Relaxed structures: MgTaIr2

One point defect at a time was put into MgTaIr2: Ta vacancy; Ta-on-Ir antisite. The perfect cell has 32 atoms. Its lattice was held, and the atoms relaxed.

MgTaIr2 (P4/mmm), relaxed in OFR2 (VASP):
{"group": "P4/mmm", "cell": {"a": 2.997, "c": 6.874}, "sites": [["Ir", "2h", 0.5, 0.5, 0.2554], ["Mg", "1a", 0, 0, 0], ["Ta", "1b", 0, 0, 0.5]]}

A neutral Ta vacancy in MgTaIr2 (P4/mmm), 32-atom cell, relaxed in r2SCAN (VASP):
{"group": "I4/mmm", "cell": {"a": 8.529, "c": 13.75}, "sites": [["Ir", "16n", 0, 0.2484, 0.1261], ["Ir", "16n", 0, 0.2504, 0.3863], ["Mg", "4d", 0, 0.5, 0.25], ["Mg", "4e", 0, 0, 0.2552], ["Mg", "8f", 0.25, 0.25, 0.25], ["Ta", "2b", 0, 0, 0.5], ["Ta", "4c", 0, 0.5, 0], ["Ta", "8h", 0.2277, 0.2277, 0]]}

A neutral Ta vacancy in MgTaIr2 (P4/mmm), 32-atom cell, relaxed in PBEsol (VASP):
{"group": "I4/mmm", "cell": {"a": 8.465, "c": 13.795}, "sites": [["Ir", "16n", 0, 0.2473, 0.1248], ["Ir", "16n", 0, 0.2498, 0.3857], ["Mg", "4d", 0, 0.5, 0.25], ["Mg", "4e", 0, 0, 0.2548], ["Mg", "8f", 0.25, 0.25, 0.25], ["Ta", "2b", 0, 0, 0.5], ["Ta", "4c", 0, 0.5, 0], ["Ta", "8h", 0.2297, 0.2297, 0]]}

A neutral Ta vacancy in MgTaIr2 (P4/mmm), 32-atom cell, relaxed in OFR2 (VASP):
{"group": "I4/mmm", "cell": {"a": 8.475, "c": 13.747}, "sites": [["Ir", "16n", 0, 0.2477, 0.1259], ["Ir", "16n", 0, 0.2501, 0.3857], ["Mg", "4d", 0, 0.5, 0.25], ["Mg", "4e", 0, 0, 0.255], ["Mg", "8f", 0.25, 0.25, 0.25], ["Ta", "2b", 0, 0, 0.5], ["Ta", "4c", 0, 0.5, 0], ["Ta", "8h", 0.2286, 0.2286, 0]]}

A neutral Ta-on-Ir antisite in MgTaIr2 (P4/mmm), 32-atom cell, relaxed in r2SCAN (VASP):
{"group": "I4mm", "cell": {"a": 8.529, "c": 13.75}, "sites": [["Ir", "2a", 0, 0, 0.1207], ["Ir", "2a", 0, 0, 0.3749], ["Ir", "2a", 0, 0, 0.6224], ["Ir", "4b", 0, 0.5, 0.1261], ["Ir", "4b", 0, 0.5, 0.3762], ["Ir", "8c", 0.2485, 0.2485, 0.6231], ["Ir", "8c", 0.2499, 0.2499, 0.876], ["Mg", "8d", 0, 0.2485, 0.2497], ["Mg", "8d", 0, 0.2537, 0.7475], ["Ta", "2a", 0, 0, 0.886], ["Ta", "8d", 0, 0.249, 0.4958], ["Ta", "8d", 0, 0.2562, 0.0057]]}

A neutral Ta-on-Ir antisite in MgTaIr2 (P4/mmm), 32-atom cell, relaxed in PBEsol (VASP):
{"group": "I4mm", "cell": {"a": 8.465, "c": 13.795}, "sites": [["Ir", "2a", 0, 0, 0.1199], ["Ir", "2a", 0, 0, 0.3731], ["Ir", "2a", 0, 0, 0.6235], ["Ir", "4b", 0, 0.5, 0.1254], ["Ir", "4b", 0, 0.5, 0.3766], ["Ir", "8c", 0.2482, 0.2482, 0.6231], ["Ir", "8c", 0.249, 0.249, 0.8761], ["Mg", "8d", 0, 0.2489, 0.2495], ["Mg", "8d", 0, 0.2537, 0.7478], ["Ta", "2a", 0, 0, 0.8862], ["Ta", "8d", 0, 0.2471, 0.4957], ["Ta", "8d", 0, 0.2576, 0.006]]}

A neutral Ta-on-Ir antisite in MgTaIr2 (P4/mmm), 32-atom cell, relaxed in OFR2 (VASP):
{"group": "I4mm", "cell": {"a": 8.475, "c": 13.747}, "sites": [["Ir", "2a", 0, 0, 0.1207], ["Ir", "2a", 0, 0, 0.3729], ["Ir", "2a", 0, 0, 0.6235], ["Ir", "4b", 0, 0.5, 0.126], ["Ir", "4b", 0, 0.5, 0.3762], ["Ir", "8c", 0.2482, 0.2482, 0.6235], ["Ir", "8c", 0.2492, 0.2492, 0.8757], ["Mg", "8d", 0, 0.249, 0.2496], ["Mg", "8d", 0, 0.2535, 0.7477], ["Ta", "2a", 0, 0, 0.8862], ["Ta", "8d", 0, 0.2476, 0.4954], ["Ta", "8d", 0, 0.2572, 0.0062]]}
